Relaxed structures: Li3PO4

Biaxial strain was applied to Li3PO4 in the (100) plane. Positive strain is tensile. The atoms and the rest of the lattice relaxed, so that the only stress is the imposed one.

Li3PO4 (Pmn21), -1.5% biaxial strain in the (100) plane, relaxed in PBE (VASP):
{"group": "Pmn2_1", "cell": {"a": 6.222, "b": 5.196, "c": 4.824}, "sites": [["Li", "2a", 0, 0.8388, 0.5106], ["Li", "4b", 0.2476, 0.674, 0.0102], ["O", "2a", 0, 0.1809, 0.6788], ["O", "2a", 0, 0.8896, 0.1025], ["O", "4b", 0.2063, 0.3132, 0.1077], ["P", "2a", 0, 0.1743, 0.0012]]}

Li3PO4 (Pmn21), -0.75% biaxial strain in the (100) plane, relaxed in PBE (VASP):
{"group": "Pmn2_1", "cell": {"a": 6.184, "b": 5.235, "c": 4.861}, "sites": [["Li", "2a", 0, 0.8419, 0.5099], ["Li", "4b", 0.2475, 0.6736, 0.0094], ["O", "2a", 0, 0.181, 0.6812], ["O", "2a", 0, 0.8924, 0.1027], ["O", "4b", 0.2072, 0.3136, 0.1075], ["P", "2a", 0, 0.1749, 0.0013]]}

Li3PO4 (Pmn21), +0.75% biaxial strain in the (100) plane, relaxed in PBE (VASP):
{"group": "Pmn2_1", "cell": {"a": 6.115, "b": 5.314, "c": 4.935}, "sites": [["Li", "2a", 0, 0.8472, 0.509], ["Li", "4b", 0.2473, 0.6731, 0.0081], ["O", "2a", 0, 0.1812, 0.6856], ["O", "2a", 0, 0.8978, 0.1027], ["O", "4b", 0.2089, 0.3141, 0.107], ["P", "2a", 0, 0.176, 0.0014]]}

Li3PO4 (Pmn21), +1.5% biaxial strain in the (100) plane, relaxed in PBE (VASP):
{"group": "Pmn2_1", "cell": {"a": 6.085, "b": 5.354, "c": 4.971}, "sites": [["Li", "2a", 0, 0.8497, 0.5087], ["Li", "4b", 0.2472, 0.6729, 0.0076], ["O", "2a", 0, 0.1814, 0.6877], ["O", "2a", 0, 0.9004, 0.1025], ["O", "4b", 0.2097, 0.3143, 0.1066], ["P", "2a", 0, 0.1766, 0.0014]]}

Li3PO4 (Pmn21), +1.5% biaxial strain in the (100) plane, other dimensions held, relaxed in PBE (VASP):
{"group": "Pmn2_1", "cell": {"a": 6.148, "b": 5.354, "c": 4.971}, "sites": [["Li", "2a", 0, 0.8492, 0.5089], ["Li", "4b", 0.2474, 0.6735, 0.0082], ["O", "2a", 0, 0.1816, 0.6874], ["O", "2a", 0, 0.8999, 0.1019], ["O", "4b", 0.208, 0.3137, 0.1064], ["P", "2a", 0, 0.1764, 0.0014]]}
